Relaxed structures: Pb2Sn2SSe3

In Pb2Sn2SSe3, every Sn atom was replaced by Mg or Pt. Each began in the structure of Pb2Sn2SSe3, and the atoms and the lattice relaxed within its symmetry.

Pb2Sn2SSe3 (P4mm), relaxed in LDA (GPAW):
{"group": "P4mm", "cell": {"a": 4.18, "c": 11.83}, "sites": [["Pb", "1a", 0, 0, 0.2538], ["Pb", "1b", 0.5, 0.5, 0.5006], ["S", "1a", 0, 0, 0.506], ["Se", "1a", 0, 0, 0.9974], ["Se", "1b", 0.5, 0.5, 0.2466], ["Se", "1b", 0.5, 0.5, 0.7524], ["Sn", "1a", 0, 0, 0.7447], ["Sn", "1b", 0.5, 0.5, 0.9986]]}

Pb2Sn2SSe3 (P4mm), relaxed in BEEF-vdW (VASP):
{"group": "P4mm", "cell": {"a": 4.352, "c": 12.459}, "sites": [["Pb", "1a", 0, 0, 0.2419], ["Pb", "1b", 0.5, 0.5, 0.4972], ["S", "1a", 0, 0, 0.5158], ["Se", "1a", 0, 0, 0.0041], ["Se", "1b", 0.5, 0.5, 0.2585], ["Se", "1b", 0.5, 0.5, 0.7573], ["Sn", "1a", 0, 0, 0.7355], ["Sn", "1b", 0.5, 0.5, 0.9898]]}

Pb2Sn2SSe3 (P4mm), relaxed in optB88-vdW (SIESTA):
{"group": "P4mm", "cell": {"a": 4.339, "c": 12.279}, "sites": [["Pb", "1a", 0, 0, 0.2518], ["Pb", "1b", 0.5, 0.5, 0.5001], ["S", "1a", 0, 0, 0.5061], ["Se", "1a", 0, 0, 0.9996], ["Se", "1b", 0.5, 0.5, 0.2494], ["Se", "1b", 0.5, 0.5, 0.7525], ["Sn", "1a", 0, 0, 0.7429], ["Sn", "1b", 0.5, 0.5, 0.9977]]}

Pb2Mg2SSe3 (P4mm), relaxed in BEEF-vdW (VASP):
{"group": "P4mm", "cell": {"a": 4.21, "c": 11.635}, "sites": [["Mg", "1a", 0, 0, 0.752], ["Mg", "1b", 0.5, 0.5, 0.991], ["Pb", "1a", 0, 0, 0.2423], ["Pb", "1b", 0.5, 0.5, 0.512], ["S", "1a", 0, 0, 0.5329], ["Se", "1a", 0, 0, 0.9855], ["Se", "1b", 0.5, 0.5, 0.2217], ["Se", "1b", 0.5, 0.5, 0.7626]]}

Pb2Pt2SSe3 (P4mm), unstable to distortion according to a learned potential, relaxed in LDA (GPAW):
{"group": "P4mm", "cell": {"a": 3.725, "c": 12.281}, "sites": [["Pb", "1a", 0, 0, 0.2765], ["Pb", "1b", 0.5, 0.5, 0.4899], ["Pt", "1a", 0, 0, 0.7629], ["Pt", "1b", 0.5, 0.5, 0.9784], ["S", "1a", 0, 0, 0.5768], ["Se", "1a", 0, 0, 0.9619], ["Se", "1b", 0.5, 0.5, 0.1748], ["Se", "1b", 0.5, 0.5, 0.7786]]}

Pb2Pt2SSe3 (P4mm), unstable to distortion according to a learned potential, relaxed in BEEF-vdW (VASP):
{"group": "P4mm", "cell": {"a": 3.87, "c": 12.782}, "sites": [["Pb", "1a", 0, 0, 0.2685], ["Pb", "1b", 0.5, 0.5, 0.4983], ["Pt", "1a", 0, 0, 0.7647], ["Pt", "1b", 0.5, 0.5, 0.9765], ["S", "1a", 0, 0, 0.5803], ["Se", "1a", 0, 0, 0.9593], ["Se", "1b", 0.5, 0.5, 0.1713], ["Se", "1b", 0.5, 0.5, 0.7812]]}

Pb2Pt2SSe3 (P4mm), unstable to distortion according to a learned potential, relaxed in r2SCAN (VASP):
{"group": "P4mm", "cell": {"a": 3.799, "c": 12.636}, "sites": [["Pb", "1a", 0, 0, 0.2682], ["Pb", "1b", 0.5, 0.5, 0.497], ["Pt", "1a", 0, 0, 0.7652], ["Pt", "1b", 0.5, 0.5, 0.9766], ["S", "1a", 0, 0, 0.5807], ["Se", "1a", 0, 0, 0.9599], ["Se", "1b", 0.5, 0.5, 0.1709], ["Se", "1b", 0.5, 0.5, 0.7814]]}

Pb2Pt2SSe3 (P4mm), unstable to distortion according to a learned potential, relaxed in optB88-vdW (SIESTA):
{"group": "P4mm", "cell": {"a": 3.878, "c": 12.584}, "sites": [["Pb", "1a", 0, 0, 0.273], ["Pb", "1b", 0.5, 0.5, 0.4958], ["Pt", "1a", 0, 0, 0.7638], ["Pt", "1b", 0.5, 0.5, 0.9762], ["S", "1a", 0, 0, 0.5773], ["Se", "1a", 0, 0, 0.964], ["Se", "1b", 0.5, 0.5, 0.1746], ["Se", "1b", 0.5, 0.5, 0.7754]]}
